Al2B2AsBi3 (C2)

This crystal was derived from Ga4AsSb3 (I-42m) by replacing Sb by Bi, then replacing 50% of the Ga by B in an ordered pattern, then replacing Ga by Al.

How was it computed?
Structure relaxed by r2SCAN in a DFT program. Relaxed separately: the hybrid HSE06, PBEsol and the machine-learned potential SevenNet-0.

Computing times, on virtual CPUs of a shared AMD EPYC server
Method | k-points | One run
r2SCAN | 8×8×8 | 3.6 min on 1 CPU
PBEsol | 8×8×8 | 2.1 min on 1 CPU
HSE06 | 8×8×8 | 85 s on 12 CPUs
SevenNet-0 | n/a | under 1 s on 1 CPU
One run is the wall time to compute the 8-atom cell from scratch, at fixed geometry with those k-points, plus any analysis of its bands, orbitals and charges, which differs between methods.

Spin-orbit coupling is left out of the properties listed below, though the crystal holds Bi.

Where are the atoms?
{"space_group": "C2 (No. 5)", "abc_angstrom": [12.509, 5.852, 5.801], "angles": [90, 116.45, 90], "sites": [["Al", "4c", 0.383, 0.2271, 0.1519], ["B", "4c", 0.1171, 0.2696, 0.3913], ["As", "2b", 0, 0.4487, 0.5], ["Bi", "2a", 0, 0.0517, 0], ["Bi", "4c", 0.2497, 0.0031, 0.7036]]}

What does the calculation predict?
Property | r2SCAN | HSE06 | PBEsol | SevenNet-0
Band gap (eV) | 0.21 | 0.52 | 0.00 | n/a
Formation energy (eV/atom) | 0.322 | 0.316 | 0.386 | 0.375
Volume per atom (Å³) | 23.76 | 23.44 | 23.40 | 23.96
Bulk modulus (GPa) | n/a | n/a | 66 | 67
Harmonic-mean electron mass (m_e) | n/a | 0.088 | n/a | n/a
Harmonic-mean hole mass (m_e) | n/a | 0.08 | n/a | n/a
Shear modulus (GPa) | n/a | n/a | 39 | 14
Debye temperature from elasticity (K) | n/a | n/a | 276 | 166

The r2SCAN gap is so narrow that the bands may be crossed or inverted.

What is known of its stability?
At 0 K, r2SCAN finds no imaginary vibration at the zone centre. In r2SCAN it is unstable against its elements.